Crystal record: CuSc2AlO5 (P3m1)

This crystal was modelled from CuGa2AlO5 (P3m1; itself made from Ge2Sb2Te5 by substitution) by replacing Ga by Sc.

How was it computed?
We optimised the atoms and lattice with plane-wave r2SCAN+rVV10 in VASP, keeping the symmetry. We then ran the hybrid HSE06 (VASP) on the result. For comparison we relaxed it with rev-vdW-DF2 (VASP).

Computing times, on virtual CPUs of a shared Intel Xeon server
Method | k-points | One run
r2SCAN+rVV10 (VASP) | 13×13×3 | 4.1 min on 6 CPUs
rev-vdW-DF2 (VASP) | 13×13×3 | 2.8 min on 1 CPU
HSE06 (VASP) | 7×7×2 | 14 min on 16 CPUs
RPA@r2SCAN (VASP) | n/a | 83 min on 16 CPUs
One run is the wall time to compute the 9-atom cell from scratch, at fixed geometry with those k-points, plus any analysis of its bands, orbitals and charges, which differs between methods. The RPA's time for a cell covers about twenty starts of its program, on the primitive cell and several k-meshes, which count as one run.

A machine-learned potential finds that this structure, once disturbed, distorts and gains at least 79 meV per atom.

Where are the atoms?
The crystal is trigonal (P3m1). Its primitive cell in JSON:
{"lattice_angstrom": [[3.1051, 0.0, 0.0], [-1.5525, 2.6891, 0.0], [0.0, 0.0, 12.2861]], "species": ["O", "O", "O", "O", "O", "Al", "Cu", "Sc", "Sc"], "fractional": [[0.0, 0.0, 0.0537], [0.6667, 0.3333, 0.7812], [0.3333, 0.6667, 0.2071], [0.3333, 0.6667, 0.6001], [0.6667, 0.3333, 0.3902], [0.6667, 0.3333, 0.1045], [0.3333, 0.6667, 0.8637], [0.0, 0.0, 0.6707], [0.0, 0.0, 0.3289]]}

What does the calculation predict?
Method | Band gap (eV) | Formation energy (eV/atom) | Volume per atom (Å³) | Harmonic-mean electron mass (m_e)
r2SCAN+rVV10 | 0.33 | −2.836 | 11.40 | 0.646
HSE06 | 1.48 | n/a | n/a | n/a
rev-vdW-DF2 | 0.14 | −2.741 | 11.70 | n/a

In r2SCAN+rVV10 the gap is direct; the valence edge is mainly Cu d and O p. BEEF-vdW in the program VASP disagrees on the volume per atom, giving 12.72 Å³.

What is known of its stability?
The RPA's numerical error is about 5 meV per atom in a crystal with a clear gap and 15 in one without, or at times three times that, so it doesn't resolve smaller differences. In RPA@r2SCAN (VASP), at the r2SCAN+rVV10 geometry, this crystal's formation energy from the elements is −2.801 eV/atom.